Relaxed structures: Sc2O2S

The amount of Ti in Sc2O2S was varied, by putting it in place of one Sc atom in cells of 30 and 10 atoms. In each cell the atoms and the lattice relaxed.

Ti substituting for Sc in Sc2O2S (P63/mmc), 8.33% Ti, spin-polarized, relaxed in PBEsol (VASP):
{"group": "P31m", "cell": {"a": 6.064, "c": 12.408}, "sites": [["O", "1a", 0, 0, 0.563], ["O", "1a", 0, 0, 0.9349], ["O", "2b", "1/3", "2/3", 0.5642], ["O", "2b", "1/3", "2/3", 0.9346], ["O", "3c", 0, 0.6654, 0.0668], ["O", "3c", 0, 0.6744, 0.4324], ["S", "3c", 0, 0.3277, 0.2528], ["S", "3c", 0, 0.3329, 0.7492], ["Sc", "1a", 0, 0, 0.1079], ["Sc", "2b", "1/3", "2/3", 0.1083], ["Sc", "2b", "1/3", "2/3", 0.3932], ["Sc", "3c", 0, 0.6664, 0.8929], ["Sc", "3c", 0, 0.6673, 0.6056], ["Ti", "1a", 0, 0, 0.3943]]}

Ti substituting for Sc in Sc2O2S (P63/mmc), 25% Ti, spin-polarized, relaxed in PBEsol (VASP):
10
Lattice="-3.0164 0 -1.7415 0 0 3.4831 0 12.3124 0" pbc="T T T"
Sc -2.011 1.323 0
S 0 3.101 0
Sc -2.011 4.896 0
O -2.011 7.03 0
S 0 9.134 0
O -2.011 11.456 0
O -1.005 0.791 1.742
O -1.005 5.407 1.742
Ti -1.005 7.476 1.742
Sc -1.005 10.947 1.742
